Computed properties of Pt2NiZn (I4/mmm)

The starting structure is a calculated one from the Alexandria database (agm002348180).

Method
r2SCAN: meta-GGA DFT (our DFT code), gave the structure
HSE06: hybrid DFT (our DFT code), at the r2SCAN geometry
PBEsol: plane-wave DFT (our DFT code), relaxed for itself
MACE-MPA-0: machine-learned potential, relaxed for itself

Computing times, on virtual CPUs of a shared AMD EPYC server
Method | k-points | One run
r2SCAN (our DFT code) | 13×13×13 | 93 s on 1 CPU
r2SCAN (VASP) | 13×13×13 | not given
PBEsol (our DFT code) | 13×13×13 | 50 s on 1 CPU
r2SCAN+SOC (VASP) | 13×13×13 | not given
TM (VASP) | 13×13×13 | not given
r2SCAN (our DFT code, second run) | 13×13×13 | 66 s on 1 CPU
HSE06 (our DFT code) | 12×12×12 | 41 s on 16 CPUs
MACE-MPA-0 | n/a | under 1 s on 1 CPU
PBEsol+DMFT (w2dynamics) | 10×10×10 | not given
One run is the wall time to compute the 4-atom cell from scratch, at fixed geometry with those k-points, plus any analysis of its bands, orbitals and charges, which differs between methods. DMFT's k-points and times are for primitive cells, which can have fewer atoms, and one run covers its bands and all the iterations of its loop.

r2SCAN tends to overstate a metal's moments. HSE06 tends to make a metal's bands too wide and its moments too large, so a GGA is often nearer to measurement. The density of states is a broadened average over interpolated bands, and can be 20% or more from the value at the Fermi level itself. Bulk Pt2NiZn was computed with parallel spins. At its relaxed geometry under PBEsol, one antiparallel start ends within 15 meV per magnetic atom, so the true order is left open. That test may not hold for r2SCAN, which finds much larger moments.

Structure
Tetragonal, I4/mmm (No. 139), with a = 3.927 Å, c = 7.089 Å
Ni 2a (0, 0, 0)
Zn 2b (0, 0, 1/2)
Pt 4d (0, 1/2, 1/4)

Properties
Property | r2SCAN | HSE06 | PBEsol | MACE-MPA-0
Formation energy (eV/atom) | −0.374 | n/a | −0.305 | −0.312
Spin moment per atom (μB) | 0.34 | 0.40 | 0.24 | n/a
Volume per atom (Å³) | 13.67 | n/a | 13.41 | 13.95
Bulk modulus (GPa) | n/a | n/a | 225 | 196
Density of states at E_F (states/eV per atom) | 0.66 | 0.21 | 1.04 | n/a
Shear modulus (GPa) | n/a | n/a | 80 | 68
Debye temperature from elasticity (K) | n/a | n/a | 316 | 292
Highest phonon at Γ (cm⁻¹) | n/a | n/a | 229 | 203

It has no band gap in r2SCAN, and the states at the Fermi level are mainly Ni d and Pt d. It has none in HSE06 either. Dynamical mean-field theory (PBEsol+DMFT in w2dynamics; U = 8.5 eV and J = 0.93 eV on Ni d) describes the paramagnet at 600 K. Such results depend on U and J. The paramagnet is a Fermi liquid. It has a mass enhancement of 2.0 and no large unscreened d moment.

Stability
At 0 K, PBEsol finds no imaginary vibration at the zone centre.